Relaxed structures: BaMn2As2

In BaMn2As2, one As atom in 10 was replaced by Si or Pb. All runs used one cell of 25 atoms, in which the atoms and the lattice relaxed.

BaMn2As2 (I4/mmm), spin-polarized, not the ground state, relaxed in PBE (VASP):
{"group": "I4/mmm", "cell": {"a": 3.898, "c": 13.493}, "sites": [["As", "4e", 0, 0, 0.356], ["Ba", "2a", 0, 0, 0], ["Mn", "4d", 0, 0.5, 0.25]]}

Si substituting for As in BaMn2As2 (I4/mmm), 1 in 10, spin-polarized, not the ground state, relaxed in PBE (VASP):
{"group": "I4", "cell": {"a": 8.731, "c": 13.439}, "sites": [["As", "2a", 0, 0, 0.3572], ["As", "8c", 0.099, 0.299, 0.1435], ["As", "8c", 0.1003, 0.3003, 0.8549], ["Ba", "2a", 0, 0, 0.9989], ["Ba", "8c", 0.0989, 0.299, 0.5008], ["Mn", "4b", 0, 0.5, 0.2494], ["Mn", "8c", 0.0995, 0.8011, 0.2499], ["Mn", "8c", 0.1006, 0.7989, 0.749], ["Si", "2a", 0, 0, 0.6526]]}

Pb substituting for As in BaMn2As2 (I4/mmm), 1 in 10, spin-polarized, not the ground state, relaxed in PBE (VASP):
{"group": "I4", "cell": {"a": 8.804, "c": 13.627}, "sites": [["As", "2a", 0, 0, 0.3557], ["As", "8c", 0.0977, 0.2981, 0.1447], ["As", "8c", 0.1022, 0.3035, 0.8557], ["Ba", "2a", 0, 0, 0.0004], ["Ba", "8c", 0.1037, 0.3084, 0.496], ["Mn", "4b", 0, 0.5, 0.2494], ["Mn", "8c", 0.0988, 0.8015, 0.2504], ["Mn", "8c", 0.1059, 0.7888, 0.7558], ["Pb", "2a", 0, 0, 0.6342]]}
